Mg4AlSe5 (I4/mmm)

This crystal was derived from Mg4ScSe5 (I4/mmm) by replacing Sc by Al.

Structure relaxed by r2SCAN in the program VASP. Relaxed separately: PBEsol (VASP) and the machine-learned potential PET-OMAD-S.

Computing times, on virtual CPUs of a shared Intel Xeon server
Method | k-points | One run
r2SCAN (VASP) | 8×8×8 | 5 min on 1 CPU
PBEsol (VASP) | 8×8×8 | 2.3 min on 1 CPU
MS0 (VASP) | 8×8×8 | 5.7 min on 1 CPU
HSE06 (VASP) | 8×8×8 | 23 min on 16 CPUs
PET-OMAD-S | n/a | under 1 s on 1 CPU
One run is the wall time to compute the 10-atom cell from scratch, at fixed geometry with those k-points, plus any analysis of its bands, orbitals and charges, which differs between methods. HSE06 (VASP) takes its exact exchange from every second k-point along each axis.

The density of states is a broadened average over interpolated bands, and can be 20% or more from the value at the Fermi level itself.

data_Mg4AlSe5
_symmetry_space_group_name_H-M 'I4/mmm'
_symmetry_Int_Tables_number 139
_cell_length_a 3.85
_cell_length_b 3.85
_cell_length_c 27.492
_cell_angle_alpha 90
_cell_angle_beta 90
_cell_angle_gamma 90
loop_
_atom_site_label
_atom_site_fract_x
_atom_site_fract_y
_atom_site_fract_z
Mg1 0 0 0.2004
Mg2 0 0 0.399
Al1 0 0 0
Se1 0 0 0.5
Se2 0 0 0.1002
Se3 0 0 0.3

Property | Method and value
Formation energy (eV/atom) | r2SCAN gives −1.250, PBEsol gives −1.100, PET-OMAD-S gives −1.104
Volume per atom (Å³) | r2SCAN gives 20.37, PBEsol gives 20.15, PET-OMAD-S gives 20.06
Bulk modulus (GPa) | PET-OMAD-S gives 61
Density of states at E_F (states/eV per atom) | r2SCAN gives 0.07, PBEsol gives 0.09

It has no band gap in r2SCAN. It has none in HSE06 either.

At 0 K, PET-OMAD-S finds no imaginary vibration in a supercell of 40 atoms.